Relaxed structures: MgCd2HgSe4

In MgCd2HgSe4, a fraction x of the Cd atoms was replaced by Zn. Every composition used one cell of 8 atoms with 2 of these sites, and the atoms and the lattice relaxed.

MgCd2HgSe4 (Pmm2), relaxed in LDA (SIESTA):
{"group": "Pmm2", "cell": {"a": 4.275, "b": 8.465, "c": 6.024}, "sites": [["Cd", "2g", 0, 0.2538, 0.0012], ["Hg", "1c", 0.5, 0, 0.4984], ["Mg", "1d", 0.5, 0.5, 0.5045], ["Se", "1a", 0, 0, 0.7549], ["Se", "1b", 0, 0.5, 0.7382], ["Se", "2h", 0.5, 0.2572, 0.2509]]}

MgZnCdHgSe4 (Pm), relaxed in r2SCAN (GPAW):
{"group": "Pm", "cell": {"a": 5.998, "b": 4.215, "c": 8.448, "beta": 90.16}, "sites": [["Cd", "1a", 0.001, 0, 0.7439], ["Hg", "1b", 0.4954, 0.5, 0.0146], ["Mg", "1b", 0.5032, 0.5, 0.4907], ["Se", "1a", 0.7484, 0, 0.4842], ["Se", "1a", 0.7711, 0, 0.0115], ["Se", "1b", 0.2189, 0.5, 0.2606], ["Se", "1b", 0.2653, 0.5, 0.7421], ["Zn", "1a", 0.9968, 0, 0.2526]]}

MgZnCdHgSe4 (Pm), relaxed in LDA (SIESTA):
{"group": "Pm", "cell": {"a": 5.948, "b": 4.182, "c": 8.309, "beta": 90.03}, "sites": [["Cd", "1a", 0.0029, 0, 0.7458], ["Hg", "1b", 0.4978, 0.5, 0.0126], ["Mg", "1b", 0.5035, 0.5, 0.4886], ["Se", "1a", 0.7494, 0, 0.4876], ["Se", "1a", 0.7668, 0, 0.0112], ["Se", "1b", 0.2185, 0.5, 0.2576], ["Se", "1b", 0.2634, 0.5, 0.7431], ["Zn", "1a", 0.9977, 0, 0.2535]]}

MgZn2HgSe4 (Pmm2), relaxed in r2SCAN (GPAW):
{"group": "Pmm2", "cell": {"a": 4.125, "b": 8.225, "c": 5.932}, "sites": [["Hg", "1c", 0.5, 0, 0.4964], ["Mg", "1d", 0.5, 0.5, 0.5038], ["Se", "1a", 0, 0, 0.7823], ["Se", "1b", 0, 0.5, 0.7598], ["Se", "2h", 0.5, 0.2596, 0.2286], ["Zn", "2g", 0, 0.254, 0.0002]]}

MgZn2HgSe4 (Pmm2), relaxed in LDA (SIESTA):
{"group": "Pmm2", "cell": {"a": 4.1, "b": 8.122, "c": 5.889}, "sites": [["Hg", "1c", 0.5, 0, 0.4988], ["Mg", "1d", 0.5, 0.5, 0.5037], ["Se", "1a", 0, 0, 0.7779], ["Se", "1b", 0, 0.5, 0.7595], ["Se", "2h", 0.5, 0.2574, 0.2291], ["Zn", "2g", 0, 0.254, 0.0009]]}
